Relaxed structures: ZrNi2Zn3

In ZrNi2Zn3, every Zn atom was replaced by Cu or In. Each began in the structure of ZrNi2Zn3, and the atoms and the lattice relaxed within its symmetry.

ZrNi2Zn3 (P6/mmm), relaxed in SOGGA (VASP):
{"group": "P6/mmm", "cell": {"a": 4.843, "c": 4.052}, "sites": [["Ni", "2c", "1/3", "2/3", 0], ["Zn", "3g", 0, 0.5, 0.5], ["Zr", "1a", 0, 0, 0]]}

ZrNi2Zn3 (P6/mmm), relaxed in LDA (Quantum ESPRESSO):
{"group": "P6/mmm", "cell": {"a": 4.796, "c": 4.009}, "sites": [["Ni", "2c", "1/3", "2/3", 0], ["Zn", "3g", 0, 0.5, 0.5], ["Zr", "1a", 0, 0, 0]]}

ZrNi2Zn3 (P6/mmm), relaxed in r2SCAN+rVV10 (our DFT code):
{"group": "P6/mmm", "cell": {"a": 4.86, "c": 4.058}, "sites": [["Ni", "2c", "1/3", "2/3", 0], ["Zn", "3g", 0, 0.5, 0.5], ["Zr", "1a", 0, 0, 0]]}

ZrNi2Cu3 (P6/mmm), relaxed in SOGGA (VASP):
{"group": "P6/mmm", "cell": {"a": 4.708, "c": 4.01}, "sites": [["Cu", "3g", 0, 0.5, 0.5], ["Ni", "2c", "1/3", "2/3", 0], ["Zr", "1a", 0, 0, 0]]}

ZrNi2Cu3 (P6/mmm), relaxed in LDA (Quantum ESPRESSO):
{"group": "P6/mmm", "cell": {"a": 4.662, "c": 3.978}, "sites": [["Cu", "3g", 0, 0.5, 0.5], ["Ni", "2c", "1/3", "2/3", 0], ["Zr", "1a", 0, 0, 0]]}

ZrNi2Cu3 (P6/mmm), relaxed in r2SCAN+rVV10 (our DFT code):
{"group": "P6/mmm", "cell": {"a": 4.722, "c": 4.023}, "sites": [["Cu", "3g", 0, 0.5, 0.5], ["Ni", "2c", "1/3", "2/3", 0], ["Zr", "1a", 0, 0, 0]]}

ZrNi2In3 (P6/mmm), unstable to distortion according to a learned potential, relaxed in LDA (Quantum ESPRESSO):
{"group": "P6/mmm", "cell": {"a": 5.489, "c": 4.007}, "sites": [["In", "3g", 0, 0.5, 0.5], ["Ni", "2c", "1/3", "2/3", 0], ["Zr", "1a", 0, 0, 0]]}

ZrNi2In3 (P6/mmm), unstable to distortion according to a learned potential, relaxed in r2SCAN+rVV10 (our DFT code):
{"group": "P6/mmm", "cell": {"a": 5.551, "c": 4.08}, "sites": [["In", "3g", 0, 0.5, 0.5], ["Ni", "2c", "1/3", "2/3", 0], ["Zr", "1a", 0, 0, 0]]}

ZrNi2Cu3 (P6/mmm), held on the lattice of ZrNi2Zn3, spin-polarized, relaxed in r2SCAN (our DFT code):
{"group": "P6/mmm", "cell": {"a": 4.877, "c": 4.073}, "sites": [["Cu", "3g", 0, 0.5, 0.5], ["Ni", "2c", "1/3", "2/3", 0], ["Zr", "1a", 0, 0, 0]]}

ZrNi2Cu3 (P6/mmm), held on the lattice of ZrNi2Zn3, spin-polarized, relaxed in PBEsol (our DFT code):
{"group": "P6/mmm", "cell": {"a": 4.851, "c": 4.059}, "sites": [["Cu", "3g", 0, 0.5, 0.5], ["Ni", "2c", "1/3", "2/3", 0], ["Zr", "1a", 0, 0, 0]]}

ZrNi2Cu3 (P6/mmm), held on the lattice of ZrNi2Zn3, spin-polarized, relaxed in LDA (Quantum ESPRESSO):
{"group": "P6/mmm", "cell": {"a": 4.796, "c": 4.009}, "sites": [["Cu", "3g", 0, 0.5, 0.5], ["Ni", "2c", "1/3", "2/3", 0], ["Zr", "1a", 0, 0, 0]]}

ZrNi2Cu3 (P6/mmm), held on the lattice of ZrNi2Zn3, spin-polarized, relaxed in r2SCAN+rVV10 (our DFT code):
{"group": "P6/mmm", "cell": {"a": 4.86, "c": 4.058}, "sites": [["Cu", "3g", 0, 0.5, 0.5], ["Ni", "2c", "1/3", "2/3", 0], ["Zr", "1a", 0, 0, 0]]}
